Relaxed structures: MoFeP

Films of MoFeP with (010) faces were cut to different thicknesses. Each has the bulk's composition, and bare surfaces. Indices refer to the conventional cell of the ordered crystal (Pnma). The in-plane lattice was held at the bulk's, and all atoms relaxed.

MoFeP (Pnma), relaxed in PBEsol (GPAW):
{"group": "Pnma", "cell": {"a": 5.846, "b": 3.649, "c": 6.671}, "sites": [["Fe", "4c", 0.1404, 0.75, 0.5623], ["Mo", "4c", 0.0269, 0.75, 0.1733], ["P", "4c", 0.2313, 0.25, 0.379]]}

The (010) surface of MoFeP (Pnma), 3.6 Å film, relaxed in PBEsol (GPAW) (doubtful):
12
Lattice="6.6714 0 0 0 5.8457 0 0 0 14.8192" pbc="T T F"
P 2.513 1.375 6.181
P 0.823 4.298 6.181
Fe 0.337 2.031 6.709
Fe 2.998 4.954 6.709
Mo 4.566 2.708 6.869
Mo 5.441 5.631 6.869
Mo 1.23 0.215 7.95
Mo 2.106 3.138 7.95
Fe 3.673 0.892 8.111
Fe 6.334 3.814 8.111
P 5.849 1.548 8.638
P 4.158 4.471 8.638

The (010) surface of MoFeP (Pnma), 5.5 Å film, relaxed in PBEsol (GPAW) (doubtful):
18
Lattice="6.6714 0 0 0 5.8457 0 0 0 16.6383" pbc="T T F"
P 2.683 1.388 6.325
P 0.653 4.311 6.325
Fe 0.545 2.086 6.549
Fe 2.791 5.009 6.549
Mo 4.593 2.796 6.811
Mo 5.414 5.719 6.811
Fe 3.567 0.851 8.319
P 6.057 1.599 8.319
Mo 2.071 2.915 8.319
Fe 6.44 3.774 8.319
P 3.95 4.522 8.319
Mo 1.264 5.838 8.319
Mo 4.593 2.796 9.827
Mo 5.414 5.719 9.827
Fe 0.545 2.086 10.089
Fe 2.791 5.009 10.089
P 2.683 1.388 10.313
P 0.653 4.311 10.313

The (010) surface of MoFeP (Pnma), 7.3 Å film, relaxed in PBEsol (GPAW) (doubtful):
24
Lattice="6.6714 0 0 0 5.8457 0 0 0 18.4575" pbc="T T F"
P 2.688 1.373 6.393
P 0.648 4.296 6.393
Mo 4.655 2.805 6.585
Mo 5.353 5.728 6.585
Fe 0.455 2.085 6.653
Fe 2.881 5.008 6.653
Mo 1.136 0.146 8.198
Mo 2.2 3.069 8.198
Fe 3.729 0.843 8.346
Fe 6.278 3.765 8.346
P 5.803 1.571 8.368
P 4.204 4.493 8.368
P 2.467 1.352 10.089
Fe 0.393 2.08 10.112
P 0.869 4.275 10.089
Fe 2.942 5.003 10.112
Mo 4.472 2.776 10.259
Mo 5.535 5.699 10.259
Fe 3.791 0.838 11.804
Fe 6.216 3.761 11.804
Mo 1.319 0.118 11.872
Mo 2.017 3.041 11.872
P 6.023 1.55 12.065
P 3.984 4.473 12.065
